Relaxed structures: Li2CdMn3O8

In Li2CdMn3O8, one Li atom in 4 was replaced by Be, Mg or Pd. All runs used one cell of 28 atoms, in which the atoms and the lattice relaxed.

Be substituting for Li in Li2CdMn3O8 (R-3m), 1 in 4, spin-polarized, relaxed in PBE:
28
Lattice="0 0 -5.7179 3.8194 3.1516 2.8589 5.7659 -9.5809 -2.8589" pbc="T T T"
O 5.791 -8.233 -7.057
Mn 2.898 -4.807 -7.146
O 7.58 -6.757 -5.718
Cd 5.284 -6.403 -5.718
O 2.897 -3.51 -5.718
Mn 4.806 -3.233 -5.718
Be 0.709 -0.859 -5.718
O 5.791 -8.233 -4.379
O 4.79 -4.606 -4.395
O 4.826 -1.862 -4.395
Mn 2.898 -4.807 -4.289
Mn 1.912 1.551 -4.264
O 7.722 -6.764 -2.859
Li 5.752 -4.378 -2.859
O 2.774 -3.556 -2.859
O 6.843 -2.912 -2.859
Li 3.799 -2.01 -2.859
Mn 0.034 0.002 -2.859
O 1.935 0.248 -2.859
Mn 1.912 1.551 -1.454
O 3.898 1.785 -1.458
O 4.79 -4.606 -1.322
O 4.826 -1.862 -1.323
Li 8.441 -5.042 0
O 6.739 -2.98 0
Cd 4.319 -0.047 0
O 1.951 0.178 0
O 3.898 1.785 1.458

Mg substituting for Li in Li2CdMn3O8 (R-3m), 1 in 4, spin-polarized, relaxed in PBE:
28
Lattice="0 0 -5.8068 3.8788 3.2006 2.9034 5.6176 -9.4416 -2.9034" pbc="T T T"
O 5.69 -8.097 -7.131
O 7.459 -6.637 -5.807
Cd 5.163 -6.256 -5.807
O 2.686 -3.255 -5.807
Mg 1.277 -1.547 -5.807
O 5.69 -8.097 -4.483
O 4.649 -4.434 -4.484
O 4.743 -1.712 -4.449
Mn 1.957 1.565 -4.34
O 7.617 -6.597 -2.903
Li 5.588 -4.138 -2.903
O 2.678 -3.416 -2.903
O 6.76 -2.691 -2.903
Li 3.73 -1.887 -2.903
Mn 0.038 -0.018 -2.903
O 1.974 0.241 -2.903
Mn 1.957 1.565 -1.467
O 4.743 -1.712 -1.357
Mn 6.64 -1.466 -1.448
O 3.903 1.791 -1.381
O 4.649 -4.434 -1.323
Li 8.627 -5.187 0
Mn 4.706 -3.062 0
O 6.628 -2.765 0
Cd 4.313 0.041 0
O 2.058 0.268 0
Mn 6.64 -1.466 1.448
O 3.903 1.791 1.381

Pd substituting for Li in Li2CdMn3O8 (R-3m), 1 in 4, spin-polarized, relaxed in PBE (doubtful):
28
Lattice="0 0 -5.8128 3.8828 3.2039 2.9064 5.7541 -9.6097 -2.9064" pbc="T T T"
Mn 7.669 -7.982 -7.259
O 5.781 -8.208 -7.139
Mn 5.737 -9.576 -5.813
O 7.552 -6.747 -5.813
Cd 5.263 -6.378 -5.813
O 2.834 -3.435 -5.813
Pd 1.408 -1.706 -5.813
O 5.781 -8.208 -4.487
O 4.746 -4.544 -4.482
O 4.838 -1.806 -4.473
Mn 7.669 -7.982 -4.367
O 7.685 -6.677 -2.906
Li 5.739 -4.318 -2.906
O 2.745 -3.533 -2.906
O 6.851 -2.808 -2.906
Li 3.825 -1.998 -2.906
O 1.915 0.315 -2.906
Mn 6.737 -1.577 -1.45
O 4.746 -4.544 -1.331
O 4.838 -1.806 -1.34
O 3.82 1.843 -1.322
Li 8.83 -5.428 0
Mn 4.801 -3.175 0
O 6.721 -2.872 0
Cd 4.345 0.008 0
O 2.054 0.385 0
O 3.82 1.843 1.322
Mn 6.737 -1.577 1.45
